Computed properties of BaHfPb2O6 (P4mm)

BaHfPb2O6 was built from BaTiPb2O6 (P4mm; itself made from BaTiO3 by substitution) by replacing Ti by Hf.

How was it computed?
Structure relaxed by HSE06 in the program VASP. Relaxed separately: r2SCAN (VASP) and the machine-learned potential MACE-MPA-0.

Computing times, on virtual CPUs of a shared Intel Xeon server
Method | k-points | One run
HSE06 (VASP) | 4×4×2 | 12 min on 16 CPUs
r2SCAN (VASP) | 6×6×3 | 3.5 min on 1 CPU
revTPSS (VASP) | 6×6×3 | 4.3 min on 1 CPU
SOGGA11-X (VASP) | 3×3×2 | 9.2 min on 4 CPUs
MACE-MPA-0 | n/a | under 1 s on 1 CPU
One run is the wall time to compute the 10-atom cell from scratch, at fixed geometry with those k-points, plus any analysis of its bands, orbitals and charges, which differs between methods. Semilocal runs correct the energies, forces and stresses of HSE06 (VASP) for a coarse k-mesh, and a single run's time leaves them out.

A machine-learned potential finds that this structure, once disturbed, distorts and gains at least 31 meV per atom. Spin-orbit coupling is left out of the properties listed below, though the crystal holds Pb. The HSE06 k-mesh is coarse, which can put its gap about 0.05 eV off.

Where are the atoms?
The crystal is tetragonal (P4mm). Its primitive cell in extended XYZ format, in Å:
10
Lattice="4.1844 0 0 0 4.1844 0 0 0 8.4751" pbc="T T T"
O 0 0 2.013
O 2.092 0 8.371
O 0 2.092 8.371
O 0 0 6.417
O 2.092 0 4.085
O 0 2.092 4.085
Hf 0 0 0.015
Ba 2.092 2.092 2.267
Pb 0 0 4.303
Pb 2.092 2.092 6.685

What does the calculation predict?
Property | HSE06 | r2SCAN | MACE-MPA-0
Band gap (eV) | 1.44 | 0.71 | n/a
Formation energy (eV/atom) | −2.169 | −2.369 | −2.264
Volume per atom (Å³) | 14.84 | 14.98 | 15.69
Harmonic-mean electron mass (m_e) | n/a | 0.218 | n/a

In HSE06 the gap is indirect; the valence edge is mainly O p; the conduction edge is mainly Pb s and O p. SOGGA11-X typically makes a semiconductor's gap 1.6 eV too wide. The hybrid SOGGA11-X in the program VASP disagrees on the band gap, giving 3.48 eV. optPBE-vdW typically makes a semiconductor's gap 1.0 eV too narrow. OptPBE-vdW in the program VASP disagrees on the band gap, giving 0.33 eV.

What is known of its stability?
At 0 K, MACE-MPA-0 finds it unstable, with imaginary vibration at the zone centre (down to 75i cm⁻¹).